Relaxed structures: In3PSb2

A uniaxial stress strained In3PSb2 along [001]. Positive strain is tensile. Indices refer to the conventional cell of the ordered crystal (Fmmm). On the tetragonal axes of the simpler crystal in which Sb and P aren't told apart, [001] is of the type <001>. The atoms and the rest of the lattice relaxed, so that the only stress is the imposed one.

In3PSb2 (I4/mmm), unstable to distortion according to a learned potential, relaxed in PBE (VASP):
{"group": "I4/mmm", "cell": {"a": 4.214, "c": 17.969}, "sites": [["In", "2b", 0, 0, 0.5], ["In", "4e", 0, 0, 0.1502], ["P", "2a", 0, 0, 0], ["Sb", "4e", 0, 0, 0.3301]]}

In3PSb2 (I4/mmm), -0.8% uniaxial strain along [001], relaxed in PBE (VASP):
{"group": "I4/mmm", "cell": {"a": 4.223, "c": 17.825}, "sites": [["In", "2b", 0, 0, 0.5], ["In", "4e", 0, 0, 0.151], ["P", "2a", 0, 0, 0], ["Sb", "4e", 0, 0, 0.3303]]}

In3PSb2 (I4/mmm), +0.8% uniaxial strain along [001], relaxed in PBE (VASP):
{"group": "I4/mmm", "cell": {"a": 4.205, "c": 18.112}, "sites": [["In", "2b", 0, 0, 0.5], ["In", "4e", 0, 0, 0.1493], ["P", "2a", 0, 0, 0], ["Sb", "4e", 0, 0, 0.3297]]}

In3PSb2 (I4/mmm), +1.6% uniaxial strain along [001], relaxed in PBE (VASP):
{"group": "I4mm", "cell": {"a": 4.196, "c": 18.256}, "sites": [["In", "2a", 0, 0, 0.0184], ["In", "2a", 0, 0, 0.3149], ["In", "2a", 0, 0, 0.6667], ["P", "2a", 0, 0, 0.1667], ["Sb", "2a", 0, 0, 0.496], ["Sb", "2a", 0, 0, 0.8373]]}

In3PSb2 (I4/mmm), +1.6% uniaxial strain along [001], other dimensions held, relaxed in PBE (VASP):
{"group": "I4mm", "cell": {"a": 4.214, "c": 18.256}, "sites": [["In", "2a", 0, 0, 0.0182], ["In", "2a", 0, 0, 0.3152], ["In", "2a", 0, 0, 0.6667], ["P", "2a", 0, 0, 0.1667], ["Sb", "2a", 0, 0, 0.4966], ["Sb", "2a", 0, 0, 0.8368]]}
